Relaxed structures: InSe

A second layer was laid on a sheet of InSe, in different stackings. The atoms and the in-plane lattice relaxed, and the threefold axis kept the layers from sliding.

A sheet of InSe, two layers, parallel, Se over In, relaxed in PBE+D3(BJ) (GPAW):
8
Lattice="4.0176 0 0 -2.0088 3.4794 0 0 0 26.7686" pbc="T T F"
Se 0 0 6.534
In 0 2.32 7.83
In 0 2.32 10.615
Se 0 0 11.907
Se 0 2.32 14.863
In 2.009 1.16 16.153
In 2.009 1.16 18.939
Se 0 2.32 20.234

A sheet of InSe, two layers, turned 180°, Se over In, relaxed in PBE+D3(BJ) (GPAW):
8
Lattice="4.0155 0 0 -2.0078 3.4776 0 0 0 26.7686" pbc="T T F"
Se 0 0 6.5
In 0 2.318 7.797
In 0 2.318 10.582
Se 0 0 11.875
Se 0 2.318 14.893
In 0 0 16.186
In 0 0 18.971
Se 0 2.318 20.268

A sheet of InSe, two layers, turned 180°, Se over Se, relaxed in PBE+D3(BJ) (GPAW):
8
Lattice="4.0097 0 0 -2.0049 3.4725 0 0 0 27.4686" pbc="T T F"
Se 0 0 6.499
In 0 2.315 7.799
In 0 2.315 10.584
Se 0 0 11.884
Se 0 0 15.585
In 2.005 1.158 16.885
In 2.005 1.158 19.67
Se 0 0 20.97
